Crystal record: V2Ir3Cu3 (P-4m2)

The starting structure is that of VPt3 (Pm-3m), with Pt replaced by equal parts of Ir and Cu in one ordered arrangement.

Structure relaxed by PBEsol in the program GPAW. Also run on that structure: MS2 (VASP). Relaxed separately: the machine-learned potential PET-OMat-S.

Computing times, on virtual CPUs of a shared server
Method | k-points | One run
PBEsol (GPAW) | 10×10×5 | 2.5 min on 8 CPUs
MS2 (VASP) | 10×10×5 | not given
PET-OMat-S | n/a | under 1 s on 1 CPU
One run is the wall time to compute the 8-atom cell from scratch, at fixed geometry with those k-points, plus any analysis of its bands, orbitals and charges, which differs between methods.

The density of states is a broadened average over interpolated bands, and can be 20% or more from the value at the Fermi level itself. The spins were started parallel, and another order may lie lower. The k-mesh alone can make changes of about 3% in the density of states, so its trend here is hardly resolved.

Tetragonal, P-4m2 (No. 115), with a = 3.687 Å, c = 7.543 Å
V 1a (0, 0, 0), 1d (0, 0, 1/2)
Cu 2g (0, 1/2, 0.253), 1c (1/2, 1/2, 1/2)
Ir 2g (1/2, 0, 0.262), 1b (1/2, 1/2, 0)

Property | PBEsol | PET-OMat-S | MS2
Formation energy (eV/atom) | −0.119 | −0.133 | n/a
Spin moment per atom (μB) | 0.18 | n/a | 0.27
Volume per atom (Å³) | 12.82 | 13.22 | n/a
Bulk modulus (GPa) | n/a | 217 | n/a
Density of states at E_F (states/eV per atom) | 0.92 | n/a | 0.63

It has no band gap in PBEsol, and the states at the Fermi level are mainly V d and Ir d.

At 0 K, PET-OMat-S finds no imaginary vibration in a supercell of 32 atoms.